Relaxed structures: V2RhCoGe2

Films of V2RhCoGe2 with (100) faces were cut to different thicknesses. Each has the bulk's composition, and bare surfaces. Indices refer to the conventional cell of the ordered crystal (Pmn21). The in-plane lattice was held at the bulk's, and all atoms relaxed.

The (100) surface of V2RhCoGe2 (Pmn21), 3.7 Å film, relaxed in PBEsol:
12
Lattice="6.0319 0 0 0 7.0978 0 0 0 14.858" pbc="T T F"
Ge 0.035 4.382 5.997
Ge 3.166 6.401 6.063
Rh 2.482 3.931 6.577
Co 5.525 6.618 6.893
V 1.682 1.229 7.044
V 4.745 2.281 7.042
V 4.35 4.778 7.814
V 1.287 5.83 7.816
Co 0.507 3.069 7.965
Rh 3.55 0.383 8.281
Ge 2.866 2.852 8.795
Ge 5.997 0.833 8.861

The (100) surface of V2RhCoGe2 (Pmn21), 5.6 Å film, relaxed in PBEsol:
18
Lattice="6.0319 0 0 0 7.0978 0 0 0 16.716" pbc="T T F"
Ge 3.202 0.026 5.889
Ge 0.104 4.104 6.213
V 1.39 1.886 6.443
Rh 2.791 4.735 6.608
V 4.756 1.871 7.017
Co 5.078 6.198 7.015
Rh 2.997 0.138 8.358
Ge 0.48 0.398 8.358
Ge 2.804 2.704 8.358
Co 0.452 2.847 8.358
V 4.615 4.455 8.358
V 1.332 5.053 8.358
V 4.756 1.871 9.7
Co 5.078 6.198 9.701
Rh 2.791 4.735 10.108
V 1.39 1.886 10.273
Ge 0.104 4.104 10.503
Ge 3.202 0.026 10.827

The (100) surface of V2RhCoGe2 (Pmn21), 7.4 Å film, relaxed in PBEsol:
24
Lattice="6.0319 0 0 0 7.0978 0 0 0 18.5741" pbc="T T F"
Ge 3.537 6.633 6.002
Ge 5.448 4.252 6.223
Rh 1.803 4.968 6.672
V 4.872 1.836 6.777
Co 5.674 6.512 6.813
V 1.587 0.773 6.941
Ge 2.819 2.889 7.755
Co 0.469 2.889 7.952
Rh 3.627 0.292 8.473
V 4.199 4.967 8.483
V 1.546 5.9 8.695
Ge 5.982 0.675 8.753
Ge 0.05 4.224 9.821
V 4.486 2.351 9.879
V 1.833 1.418 10.091
Rh 2.405 3.841 10.101
Co 5.563 6.438 10.622
Ge 3.212 6.438 10.819
V 4.445 4.322 11.633
Co 0.358 2.963 11.761
V 1.16 5.385 11.797
Rh 4.229 1.419 11.902
Ge 0.584 0.703 12.351
Ge 2.495 3.084 12.572
